Relaxed structures: Ta2Ir2Au

One point defect at a time was put into Ta2Ir2Au: Ir-on-Ta antisite; Au vacancy. The perfect cell has 30 atoms. Its lattice was held, and the atoms relaxed.

Ta2Ir2Au (P4/mbm), relaxed in r2SCAN+D3(BJ)-ATM:
{"group": "P4/mbm", "cell": {"a": 7.589, "c": 2.917}, "sites": [["Au", "2b", 0, 0, 0.5], ["Ir", "4h", 0.1329, 0.3671, 0.5], ["Ta", "4g", 0.1628, 0.6628, 0]]}

A neutral Ir-on-Ta antisite in Ta2Ir2Au (P4/mbm), 30-atom cell, relaxed in r2SCAN:
{"group": "Amm2", "cell": {"a": 8.766, "b": 10.753, "c": 10.753}, "sites": [["Au", "4e", 0.5, 0.2494, 0.2506], ["Au", "8f", 0.1666, 0.2475, 0.2508], ["Ir", "2a", 0, 0, 0.6643], ["Ir", "2b", 0.5, 0, 0.1306], ["Ir", "2b", 0.5, 0, 0.8625], ["Ir", "4c", 0.1598, 0, 0.8715], ["Ir", "4c", 0.1699, 0, 0.1327], ["Ir", "4e", 0.5, 0.1309, 0.5029], ["Ir", "8f", 0.1645, 0.1324, 0.4986], ["Ta", "2a", 0, 0, 0.334], ["Ta", "4c", 0.3226, 0, 0.6624], ["Ta", "4c", 0.3334, 0, 0.3379], ["Ta", "4d", 0, 0.1631, 0.0071], ["Ta", "8f", 0.3333, 0.1633, 0.9952]]}

A neutral Ir-on-Ta antisite in Ta2Ir2Au (P4/mbm), 30-atom cell, relaxed in PBEsol:
{"group": "Amm2", "cell": {"a": 8.71, "b": 10.699, "c": 10.699}, "sites": [["Au", "4e", 0.5, 0.2493, 0.2505], ["Au", "8f", 0.1667, 0.2473, 0.2514], ["Ir", "2a", 0, 0, 0.6648], ["Ir", "2b", 0.5, 0, 0.1298], ["Ir", "2b", 0.5, 0, 0.8635], ["Ir", "4c", 0.16, 0, 0.8715], ["Ir", "4c", 0.1701, 0, 0.1315], ["Ir", "4e", 0.5, 0.1302, 0.5031], ["Ir", "8f", 0.164, 0.1312, 0.4991], ["Ta", "2a", 0, 0, 0.3323], ["Ta", "4c", 0.3231, 0, 0.6638], ["Ta", "4c", 0.3334, 0, 0.3367], ["Ta", "4d", 0, 0.1641, 0.0062], ["Ta", "8f", 0.3333, 0.1646, 0.9953]]}

A neutral Ir-on-Ta antisite in Ta2Ir2Au (P4/mbm), 30-atom cell, relaxed in r2SCAN+D3(BJ)-ATM:
{"group": "Amm2", "cell": {"a": 8.75, "b": 10.732, "c": 10.732}, "sites": [["Au", "4e", 0.5, 0.2495, 0.2504], ["Au", "8f", 0.1667, 0.2477, 0.2508], ["Ir", "2a", 0, 0, 0.6643], ["Ir", "2b", 0.5, 0, 0.1306], ["Ir", "2b", 0.5, 0, 0.8627], ["Ir", "4c", 0.1601, 0, 0.8715], ["Ir", "4c", 0.1698, 0, 0.1327], ["Ir", "4e", 0.5, 0.1309, 0.5029], ["Ir", "8f", 0.1645, 0.1324, 0.4985], ["Ta", "2a", 0, 0, 0.334], ["Ta", "4c", 0.3228, 0, 0.6627], ["Ta", "4c", 0.3333, 0, 0.3377], ["Ta", "4d", 0, 0.1632, 0.0069], ["Ta", "8f", 0.3333, 0.1636, 0.9954]]}

A neutral Au vacancy in Ta2Ir2Au (P4/mbm), 30-atom cell, relaxed in r2SCAN:
{"group": "P4/m", "cell": {"a": 7.604, "c": 8.766}, "sites": [["Au", "1c", 0.5, 0.5, 0], ["Au", "2g", 0, 0, 0.3205], ["Au", "2h", 0.5, 0.5, 0.3342], ["Ir", "4j", 0.1338, 0.3671, 0], ["Ir", "8l", 0.1315, 0.3634, 0.3328], ["Ta", "4k", 0.165, 0.659, 0.5], ["Ta", "8l", 0.1623, 0.6615, 0.1656]]}

A neutral Au vacancy in Ta2Ir2Au (P4/mbm), 30-atom cell, relaxed in PBEsol:
{"group": "P4/m", "cell": {"a": 7.565, "c": 8.71}, "sites": [["Au", "1c", 0.5, 0.5, 0], ["Au", "2g", 0, 0, 0.3226], ["Au", "2h", 0.5, 0.5, 0.3339], ["Ir", "4j", 0.1325, 0.3667, 0], ["Ir", "8l", 0.1306, 0.3638, 0.3327], ["Ta", "4k", 0.1657, 0.6602, 0.5], ["Ta", "8l", 0.1646, 0.6607, 0.1659]]}

A neutral Au vacancy in Ta2Ir2Au (P4/mbm), 30-atom cell, relaxed in r2SCAN+D3(BJ)-ATM:
{"group": "P4/m", "cell": {"a": 7.589, "c": 8.75}, "sites": [["Au", "1c", 0.5, 0.5, 0], ["Au", "2g", 0, 0, 0.3202], ["Au", "2h", 0.5, 0.5, 0.3342], ["Ir", "4j", 0.1338, 0.3671, 0], ["Ir", "8l", 0.1315, 0.3635, 0.3328], ["Ta", "4k", 0.165, 0.6593, 0.5], ["Ta", "8l", 0.1624, 0.6618, 0.1656]]}
